Relaxed structures: Te

In pure Te, every Te atom was replaced by S or Se. Each began in the structure of Te, and the atoms and the lattice relaxed within its symmetry.

Te (Pm-3m), unstable to distortion according to a learned potential, relaxed in AM05 (Quantum ESPRESSO):
{"group": "Pm-3m", "cell": {"a": 3.156}, "sites": [["Te", "1a", 0, 0, 0]]}

S (Pm-3m), relaxed in r2SCAN (VASP):
{"group": "Pm-3m", "cell": {"a": 2.569}, "sites": [["S", "1a", 0, 0, 0]]}

S (Pm-3m), relaxed in AM05 (Quantum ESPRESSO):
{"group": "Pm-3m", "cell": {"a": 2.539}, "sites": [["S", "1a", 0, 0, 0]]}

S (Pm-3m), relaxed in rSCAN (GPAW):
{"group": "Pm-3m", "cell": {"a": 2.568}, "sites": [["S", "1a", 0, 0, 0]]}

Se (Pm-3m), relaxed in AM05 (Quantum ESPRESSO):
{"group": "Pm-3m", "cell": {"a": 2.779}, "sites": [["Se", "1a", 0, 0, 0]]}

Se (Pm-3m), relaxed in rSCAN (GPAW):
{"group": "Pm-3m", "cell": {"a": 2.812}, "sites": [["Se", "1a", 0, 0, 0]]}
